Relaxed structures: Mg2RhCuO6

A uniaxial stress strained Mg2RhCuO6 along [11-20]. Positive strain is tensile. The atoms and the rest of the lattice relaxed, so that the only stress is the imposed one.

Mg2RhCuO6 (R3), +1% uniaxial strain along [11-20], relaxed in r2SCAN (VASP):
10
Lattice="2.5579 -1.4521 4.467 0.0041 2.9113 4.467 -2.5502 -1.4524 4.4625" pbc="T T T"
Mg 0.001 -0.002 3.846
O -0.82 -1.269 5.285
O 1.526 -0.067 5.286
O -0.699 1.351 5.286
Rh 0.004 0.005 6.603
O 0.693 -1.55 7.515
O -1.696 0.191 7.503
O 1.029 1.368 7.5
Mg 0.013 -0.001 10.542
Cu 0.013 0.01 13.325

Mg2RhCuO6 (R3), +1% uniaxial strain along [11-20], relaxed in PBEsol (VASP):
10
Lattice="2.5624 -1.4534 4.4569 0.004 2.9174 4.4581 -2.5548 -1.4537 4.4525" pbc="T T T"
Mg 0 -0.001 3.815
O -0.818 -1.263 5.28
O 1.52 -0.066 5.281
O -0.697 1.348 5.282
Rh 0.004 0.006 6.575
O 0.683 -1.536 7.497
O -1.679 0.196 7.487
O 1.023 1.354 7.484
Mg 0.013 0.002 10.518
Cu 0.013 0.014 13.314

Mg2RhCuO6 (R3), +2% uniaxial strain along [11-20], relaxed in r2SCAN (VASP):
10
Lattice="2.5879 -1.4447 4.457 0.0095 2.9024 4.4558 -2.5707 -1.4457 4.4468" pbc="T T T"
Mg 0.002 -0.003 3.83
O -0.82 -1.261 5.27
O 1.539 -0.065 5.273
O -0.7 1.353 5.272
Rh 0.01 0.009 6.587
O 0.706 -1.541 7.503
O -1.7 0.193 7.481
O 1.049 1.365 7.473
Mg 0.029 -0.003 10.51
Cu 0.029 0.018 13.291

Mg2RhCuO6 (R3), +2% uniaxial strain along [11-20], relaxed in PBEsol (VASP):
10
Lattice="2.5926 -1.4445 4.4458 0.0098 2.9095 4.4469 -2.5752 -1.4458 4.4355" pbc="T T T"
Mg 0.001 -0.001 3.798
O -0.817 -1.254 5.264
O 1.533 -0.062 5.267
O -0.697 1.352 5.267
Rh 0.01 0.012 6.558
O 0.696 -1.526 7.485
O -1.681 0.2 7.463
O 1.043 1.354 7.457
Mg 0.029 0.002 10.484
Cu 0.03 0.027 13.278

Mg2RhCuO6 (R3), +3% uniaxial strain along [11-20], relaxed in r2SCAN (VASP):
10
Lattice="2.6192 -1.437 4.4483 0.0171 2.8941 4.4451 -2.59 -1.4399 4.4306" pbc="T T T"
Mg 0.005 -0.004 3.815
O -0.816 -1.254 5.257
O 1.555 -0.063 5.26
O -0.698 1.356 5.259
Rh 0.018 0.013 6.571
O 1.07 1.362 7.448
O 0.72 -1.533 7.493
O -1.702 0.195 7.458
Mg 0.048 -0.006 10.478
Cu 0.05 0.027 13.259

Mg2RhCuO6 (R3), +3% uniaxial strain along [11-20], relaxed in PBEsol (VASP):
10
Lattice="2.623 -1.436 4.4355 0.016 2.902 4.436 -2.5955 -1.4387 4.4189" pbc="T T T"
Mg 0.003 -0.002 3.782
O -0.816 -1.246 5.249
O 1.546 -0.058 5.253
O -0.697 1.356 5.253
Rh 0.017 0.017 6.541
O -1.683 0.203 7.44
O 1.063 1.353 7.43
O 0.709 -1.516 7.473
Mg 0.045 0.002 10.45
Cu 0.048 0.039 13.245

Mg2RhCuO6 (R3), +3% uniaxial strain along [11-20], other dimensions held, relaxed in r2SCAN (VASP):
10
Lattice="2.6046 -1.46 4.4784 0 2.9199 4.4784 -2.6046 -1.46 4.4784" pbc="T T T"
Mg -0.004 -0.006 3.85
O -0.833 -1.271 5.303
O 1.536 -0.072 5.305
O -0.714 1.355 5.304
Rh -0.004 0.003 6.622
O 0.69 -1.554 7.545
O -1.722 0.188 7.52
O 1.042 1.362 7.509
Mg 0.009 -0.014 10.571
Cu 0.002 0.007 13.372

Mg2RhCuO6 (R3), +3% uniaxial strain along [11-20], other dimensions held, relaxed in PBEsol (VASP):
10
Lattice="2.6093 -1.4626 4.4693 0 2.9252 4.4693 -2.6093 -1.4626 4.4693" pbc="T T T"
Mg -0.006 -0.005 3.819
O -0.832 -1.268 5.298
O 1.529 -0.072 5.3
O -0.712 1.352 5.301
Rh -0.003 0.003 6.594
O 0.68 -1.541 7.529
O -1.702 0.19 7.503
O 1.035 1.347 7.494
Mg 0.008 -0.014 10.549
Cu 0.002 0.009 13.365
